Computed properties of Ca4GeSe5 (I4)

The starting structure is a calculated one from the Alexandria database (agm006131053).

Method
Structure relaxed by PBEsol in our DFT code. Relaxed separately: the hybrid HSE06 (our DFT code).

Computing times, on virtual CPUs of a shared AMD EPYC server
Method | k-points | One run
PBEsol (our DFT code) | 5×5×5 | 51 s on 1 CPU
r2SCAN (our DFT code) | 5×5×5 | 77 s on 1 CPU
v2-sregTM (VASP) | 5×5×5 | not given
HSE06 (our DFT code) | 3×3×3 | 50 s on 2 CPUs
HISS+SOC (our DFT code) | 3×3×3 | 3.2 min on 6 CPUs
One run is the wall time to compute the 10-atom cell from scratch, at fixed geometry with those k-points, plus any analysis of its bands, orbitals and charges, which differs between methods. Semilocal runs correct the energies, forces and stresses of HSE06 (our DFT code) and HISS+SOC (our DFT code) for a coarse k-mesh, and a single run's time leaves them out.

For the thermal conductivity, force constants were fitted to randomly displaced supercells, with k-meshes of their own, for the phonons' Boltzmann equation with three-phonon, four-phonon and isotope scattering. The crystal is perfect, ordered and at its 0 K volume, and conduction and scattering by electrons are left out. With PBEsol, half of about 90 measured crystals came within a fifth and nine in ten within a factor of 1.7, not counting the softest and most anharmonic, for which no value is given. Heat that tunnels between modes is added, by Wigner's formula. Where vibrations are sensitive to thermal motion, as here, PBEsol has typically come out a sixth too low. A learned potential lacks long-range dipole forces, and is typically 10 to 25% from DFT. The HSE06 k-mesh is coarse, which can put its gap about 0.05 eV off.

Structure
The crystal is tetragonal (I4). Its primitive cell in fractional coordinates:
a, b, c = 7.141, 7.141, 7.141 Å; α, β, γ = 99.59°, 99.59°, 131.81°
Ca 0.1005 0.3002 0.4001
Ca 0.7004 0.1005 0.8003
Ca 0.9001 0.7004 0.5999
Ca 0.3002 0.9001 0.1997
Ge 0.5247 0.5247 0
Se 0.9744 0.9744 0
Se 0.5993 0.7962 0.3929
Se 0.2064 0.5993 0.8031
Se 0.4032 0.2064 0.6071
Se 0.7962 0.4032 0.1969

Stability
At 0 K, PBEsol finds no imaginary vibration at the zone centre.

Properties
Property | Method and value
Band gap (eV) | PBEsol gives 1.90, HSE06 gives 2.84
Formation energy (eV/atom) | PBEsol gives −1.667, HSE06 gives −1.784
Volume per atom (Å³) | PBEsol gives 24.78, HSE06 gives 25.81
Mean lattice thermal conductivity at 300 K (W/(m K)) | PBEsol gives 3.69

In PBEsol the gap is indirect; the valence edge is mainly Se p and Ge s; the conduction edge is mainly Ca d.